Computed properties of Ba2LaCoO6 (Fm-3m)

This crystal was built from Ba2LaIrO6 (C2/m) by replacing Ir by Co.

The geometry is from r2SCAN (VASP, 520 eV cutoff) under symmetry constraints. Values from PBEsol (VASP) and the machine-learned potential MACE-MPA-0 follow a separate relaxation.

Computing times, on virtual CPUs of a shared Intel Xeon server
Method | k-points | One run
r2SCAN (VASP) | 7×7×7 | not given
r2SCAN (GPAW) | 7×7×7 | 3.4 min on 8 CPUs
PBEsol (VASP) | 7×7×7 | not given
HSE06 (VASP) | 4×4×4 | not given
MACE-MPA-0 | n/a | under 1 s on 1 CPU
PBEsol+DMFT (w2dynamics) | 6×6×6 | not given
One run is the wall time to compute the 10-atom cell from scratch, at fixed geometry with those k-points, plus any analysis of its bands, orbitals and charges, which differs between methods. DMFT's k-points and times are for primitive cells, which can have fewer atoms, and one run covers its bands and all the iterations of its loop.

r2SCAN tends to overstate a metal's moments. r2SCAN often misses the gap of magnetic compounds like this one. The density of states is a broadened average over interpolated bands, and can be 20% or more from the value at the Fermi level itself. The spins were started parallel, and another order may lie lower.

{"space_group": "Fm-3m (No. 225)", "abc_angstrom": [8.366, 8.366, 8.366], "angles": [90, 90, 90], "sites": [["O", "24e", 0, 0, 0.2775], ["Ba", "8c", 0.25, 0.25, 0.25], ["La", "4a", 0, 0, 0], ["Co", "4b", 0, 0, 0.5]]}

At 0 K, MACE-MPA-0 finds no imaginary vibration in a supercell of 80 atoms.

Property | r2SCAN | PBEsol | MACE-MPA-0
Formation energy (eV/atom) | −2.498 | −2.360 | n/a
Spin moment per atom (μB) | 0.20 | 0.20 | n/a
Volume per atom (Å³) | 14.64 | 14.29 | 15.03
Bulk modulus (GPa) | n/a | n/a | 106
Density of states at E_F (states/eV per atom) | 0.54 | 0.54 | n/a

It has no band gap in r2SCAN, and the states at the Fermi level are mainly Co d and O p. Dynamical mean-field theory (PBEsol+DMFT in w2dynamics; U = 8.1 eV and J = 0.88 eV on Co d; a static U of 8 eV on O p; no 4f states) describes the paramagnet at 600 K. Such results depend on U and J, and a gap is typically 0.6 eV off. The paramagnet is an insulator, whose states are 59% Co d just below the gap and 81% just above. It has a gap of about 0.6 eV and unscreened d moments of up to 1.9 μB.